Relaxed structures: B7N3P3As

A uniaxial stress strained B7N3P3As along [001]. Positive strain is tensile. Indices refer to the conventional cell of the ordered crystal (Imm2). The atoms and the rest of the lattice relaxed, so that the only stress is the imposed one.

B7N3P3As (Imm2), +0.8% uniaxial strain along [001], relaxed in r2SCAN (VASP):
{"group": "Imm2", "cell": {"a": 2.97, "b": 2.978, "c": 29.601}, "sites": [["As", "2a", 0, 0, 0.2569], ["B", "2b", 0, 0.5, 0.1346], ["B", "2b", 0, 0.5, 0.301], ["B", "2b", 0, 0.5, 0.4398], ["B", "2b", 0, 0.5, 0.5547], ["B", "2b", 0, 0.5, 0.7133], ["B", "2b", 0, 0.5, 0.8592], ["B", "2b", 0, 0.5, 0.9973], ["N", "2a", 0, 0, 0.5253], ["N", "2a", 0, 0, 0.8298], ["N", "2a", 0, 0, 0.9692], ["P", "2a", 0, 0, 0.0951], ["P", "2a", 0, 0, 0.3995], ["P", "2a", 0, 0, 0.6743]]}

B7N3P3As (Imm2), +0.8% uniaxial strain along [001], relaxed in PBEsol (VASP):
{"group": "Imm2", "cell": {"a": 2.957, "b": 2.964, "c": 29.576}, "sites": [["As", "2a", 0, 0, 0.2571], ["B", "2b", 0, 0.5, 0.1343], ["B", "2b", 0, 0.5, 0.3017], ["B", "2b", 0, 0.5, 0.4403], ["B", "2b", 0, 0.5, 0.554], ["B", "2b", 0, 0.5, 0.7133], ["B", "2b", 0, 0.5, 0.859], ["B", "2b", 0, 0.5, 0.9972], ["N", "2a", 0, 0, 0.525], ["N", "2a", 0, 0, 0.8301], ["N", "2a", 0, 0, 0.9693], ["P", "2a", 0, 0, 0.0947], ["P", "2a", 0, 0, 0.3997], ["P", "2a", 0, 0, 0.6742]]}

B7N3P3As (Imm2), +1.6% uniaxial strain along [001], relaxed in r2SCAN (VASP):
{"group": "Imm2", "cell": {"a": 2.966, "b": 2.973, "c": 29.836}, "sites": [["As", "2a", 0, 0, 0.2568], ["B", "2b", 0, 0.5, 0.1346], ["B", "2b", 0, 0.5, 0.3009], ["B", "2b", 0, 0.5, 0.4397], ["B", "2b", 0, 0.5, 0.5549], ["B", "2b", 0, 0.5, 0.7133], ["B", "2b", 0, 0.5, 0.8592], ["B", "2b", 0, 0.5, 0.9973], ["N", "2a", 0, 0, 0.5254], ["N", "2a", 0, 0, 0.8297], ["N", "2a", 0, 0, 0.9691], ["P", "2a", 0, 0, 0.0952], ["P", "2a", 0, 0, 0.3994], ["P", "2a", 0, 0, 0.6744]]}

B7N3P3As (Imm2), +1.6% uniaxial strain along [001], relaxed in PBEsol (VASP):
{"group": "Imm2", "cell": {"a": 2.952, "b": 2.96, "c": 29.81}, "sites": [["As", "2a", 0, 0, 0.2571], ["B", "2b", 0, 0.5, 0.1344], ["B", "2b", 0, 0.5, 0.3017], ["B", "2b", 0, 0.5, 0.4403], ["B", "2b", 0, 0.5, 0.5541], ["B", "2b", 0, 0.5, 0.7133], ["B", "2b", 0, 0.5, 0.859], ["B", "2b", 0, 0.5, 0.9972], ["N", "2a", 0, 0, 0.5251], ["N", "2a", 0, 0, 0.83], ["N", "2a", 0, 0, 0.9692], ["P", "2a", 0, 0, 0.0948], ["P", "2a", 0, 0, 0.3996], ["P", "2a", 0, 0, 0.6742]]}

B7N3P3As (Imm2), +2.4% uniaxial strain along [001], relaxed in r2SCAN (VASP):
{"group": "Imm2", "cell": {"a": 2.962, "b": 2.969, "c": 30.071}, "sites": [["As", "2b", 0, 0.5, 0.2568], ["B", "2a", 0, 0, 0.1347], ["B", "2a", 0, 0, 0.3008], ["B", "2a", 0, 0, 0.4396], ["B", "2a", 0, 0, 0.555], ["B", "2a", 0, 0, 0.7133], ["B", "2a", 0, 0, 0.8591], ["B", "2a", 0, 0, 0.9974], ["N", "2b", 0, 0.5, 0.5255], ["N", "2b", 0, 0.5, 0.8297], ["N", "2b", 0, 0.5, 0.9691], ["P", "2b", 0, 0.5, 0.0953], ["P", "2b", 0, 0.5, 0.3994], ["P", "2b", 0, 0.5, 0.6744]]}

B7N3P3As (Imm2), +2.4% uniaxial strain along [001], relaxed in PBEsol (VASP):
{"group": "Imm2", "cell": {"a": 2.948, "b": 2.955, "c": 30.045}, "sites": [["As", "2a", 0, 0, 0.2571], ["B", "2b", 0, 0.5, 0.1344], ["B", "2b", 0, 0.5, 0.3016], ["B", "2b", 0, 0.5, 0.4402], ["B", "2b", 0, 0.5, 0.5542], ["B", "2b", 0, 0.5, 0.7133], ["B", "2b", 0, 0.5, 0.8589], ["B", "2b", 0, 0.5, 0.9973], ["N", "2a", 0, 0, 0.5252], ["N", "2a", 0, 0, 0.8299], ["N", "2a", 0, 0, 0.9692], ["P", "2a", 0, 0, 0.0949], ["P", "2a", 0, 0, 0.3996], ["P", "2a", 0, 0, 0.6743]]}

B7N3P3As (Imm2), +2.4% uniaxial strain along [001], other dimensions held, relaxed in r2SCAN (VASP):
{"group": "Imm2", "cell": {"a": 2.975, "b": 2.982, "c": 30.071}, "sites": [["As", "2a", 0, 0, 0.2568], ["B", "2b", 0, 0.5, 0.1347], ["B", "2b", 0, 0.5, 0.3008], ["B", "2b", 0, 0.5, 0.4396], ["B", "2b", 0, 0.5, 0.555], ["B", "2b", 0, 0.5, 0.7133], ["B", "2b", 0, 0.5, 0.8592], ["B", "2b", 0, 0.5, 0.9974], ["N", "2a", 0, 0, 0.5255], ["N", "2a", 0, 0, 0.8297], ["N", "2a", 0, 0, 0.9691], ["P", "2a", 0, 0, 0.0953], ["P", "2a", 0, 0, 0.3994], ["P", "2a", 0, 0, 0.6744]]}

B7N3P3As (Imm2), +2.4% uniaxial strain along [001], other dimensions held, relaxed in PBEsol (VASP):
{"group": "Imm2", "cell": {"a": 2.962, "b": 2.969, "c": 30.045}, "sites": [["As", "2b", 0, 0.5, 0.257], ["B", "2a", 0, 0, 0.1344], ["B", "2a", 0, 0, 0.3015], ["B", "2a", 0, 0, 0.4401], ["B", "2a", 0, 0, 0.5543], ["B", "2a", 0, 0, 0.7133], ["B", "2a", 0, 0, 0.859], ["B", "2a", 0, 0, 0.9973], ["N", "2b", 0, 0.5, 0.5252], ["N", "2b", 0, 0.5, 0.8299], ["N", "2b", 0, 0.5, 0.9692], ["P", "2b", 0, 0.5, 0.0949], ["P", "2b", 0, 0.5, 0.3996], ["P", "2b", 0, 0.5, 0.6743]]}
